Relaxed structures: Ti2VCN2

One point defect at a time was put into Ti2VCN2: C vacancy; N-on-C antisite; V vacancy. The perfect cell has 30 atoms. Its lattice was held, and the atoms relaxed.

Ti2VCN2 (I4/mmm), relaxed in r2SCAN+rVV10:
{"group": "I4/mmm", "cell": {"a": 2.957, "c": 12.742}, "sites": [["C", "2b", 0, 0, 0.5], ["N", "4e", 0, 0, 0.1674], ["Ti", "4e", 0, 0, 0.3384], ["V", "2a", 0, 0, 0]]}

A neutral C vacancy in Ti2VCN2 (I4/mmm), 30-atom cell, relaxed in r2SCAN:
{"group": "I4/m", "cell": {"a": 6.622, "c": 12.774}, "sites": [["C", "8h", 0.1037, 0.3016, 0.5], ["N", "4e", 0, 0, 0.3301], ["N", "16i", 0.1001, 0.2995, 0.1662], ["Ti", "4e", 0, 0, 0.1678], ["Ti", "16i", 0.1036, 0.3026, 0.3382], ["V", "2b", 0, 0, 0.5], ["V", "8h", 0.111, 0.3161, 0]]}

A neutral C vacancy in Ti2VCN2 (I4/mmm), 30-atom cell, relaxed in PBEsol:
{"group": "I4/m", "cell": {"a": 6.584, "c": 12.644}, "sites": [["C", "8h", 0.1039, 0.3014, 0.5], ["N", "4e", 0, 0, 0.3309], ["N", "16i", 0.1, 0.2992, 0.1657], ["Ti", "4e", 0, 0, 0.1684], ["Ti", "16i", 0.1032, 0.3025, 0.337], ["V", "2b", 0, 0, 0.5], ["V", "8h", 0.1108, 0.3164, 0]]}

A neutral C vacancy in Ti2VCN2 (I4/mmm), 30-atom cell, relaxed in r2SCAN+rVV10:
{"group": "I4/m", "cell": {"a": 6.612, "c": 12.742}, "sites": [["C", "8h", 0.1036, 0.3016, 0.5], ["N", "4e", 0, 0, 0.33], ["N", "16i", 0.1001, 0.2995, 0.1663], ["Ti", "4e", 0, 0, 0.167], ["Ti", "16i", 0.1033, 0.3024, 0.3379], ["V", "2b", 0, 0, 0.5], ["V", "8h", 0.1107, 0.3156, 0]]}

A neutral N-on-C antisite in Ti2VCN2 (I4/mmm), 30-atom cell, relaxed in r2SCAN:
{"group": "I4/m", "cell": {"a": 6.622, "c": 12.774}, "sites": [["C", "8h", 0.1027, 0.3011, 0.5], ["N", "2a", 0, 0, 0], ["N", "4e", 0, 0, 0.3312], ["N", "16i", 0.1001, 0.2998, 0.1671], ["Ti", "4e", 0, 0, 0.1578], ["Ti", "16i", 0.0998, 0.2995, 0.3384], ["V", "2b", 0, 0, 0.5], ["V", "8h", 0.1097, 0.3099, 0]]}

A neutral N-on-C antisite in Ti2VCN2 (I4/mmm), 30-atom cell, relaxed in PBEsol:
{"group": "I4/m", "cell": {"a": 6.584, "c": 12.644}, "sites": [["C", "8h", 0.1025, 0.3007, 0.5], ["N", "2a", 0, 0, 0], ["N", "4e", 0, 0, 0.3319], ["N", "16i", 0.1001, 0.3, 0.1666], ["Ti", "4e", 0, 0, 0.159], ["Ti", "16i", 0.1001, 0.2997, 0.3373], ["V", "2b", 0, 0, 0.5], ["V", "8h", 0.1077, 0.3089, 0]]}

A neutral N-on-C antisite in Ti2VCN2 (I4/mmm), 30-atom cell, relaxed in r2SCAN+rVV10:
{"group": "I4/m", "cell": {"a": 6.612, "c": 12.742}, "sites": [["C", "8h", 0.1028, 0.3011, 0.5], ["N", "2a", 0, 0, 0], ["N", "4e", 0, 0, 0.3312], ["N", "16i", 0.1001, 0.2998, 0.1671], ["Ti", "4e", 0, 0, 0.158], ["Ti", "16i", 0.0998, 0.2995, 0.3382], ["V", "2b", 0, 0, 0.5], ["V", "8h", 0.1093, 0.3097, 0]]}

A neutral V vacancy in Ti2VCN2 (I4/mmm), 30-atom cell, relaxed in r2SCAN:
{"group": "I4/m", "cell": {"a": 6.622, "c": 12.774}, "sites": [["C", "2b", 0, 0, 0.5], ["C", "8h", 0.0984, 0.3027, 0], ["N", "4e", 0, 0, 0.1754], ["N", "16i", 0.0999, 0.2998, 0.3345], ["Ti", "4e", 0, 0, 0.3412], ["Ti", "16i", 0.0967, 0.2952, 0.1598], ["V", "8h", 0.122, 0.3042, 0.5]]}

A neutral V vacancy in Ti2VCN2 (I4/mmm), 30-atom cell, relaxed in PBEsol:
{"group": "I4/m", "cell": {"a": 6.584, "c": 12.644}, "sites": [["C", "2b", 0, 0, 0.5], ["C", "8h", 0.0986, 0.3015, 0], ["N", "4e", 0, 0, 0.1742], ["N", "16i", 0.0997, 0.2998, 0.3346], ["Ti", "4e", 0, 0, 0.3401], ["Ti", "16i", 0.0969, 0.2954, 0.1613], ["V", "8h", 0.1186, 0.3028, 0.5]]}

A neutral V vacancy in Ti2VCN2 (I4/mmm), 30-atom cell, relaxed in r2SCAN+rVV10:
{"group": "I4/m", "cell": {"a": 6.612, "c": 12.742}, "sites": [["C", "2b", 0, 0, 0.5], ["C", "8h", 0.0984, 0.3024, 0], ["N", "4e", 0, 0, 0.1752], ["N", "16i", 0.0998, 0.2998, 0.3343], ["Ti", "4e", 0, 0, 0.341], ["Ti", "16i", 0.0968, 0.2952, 0.16], ["V", "8h", 0.1215, 0.3041, 0.5]]}
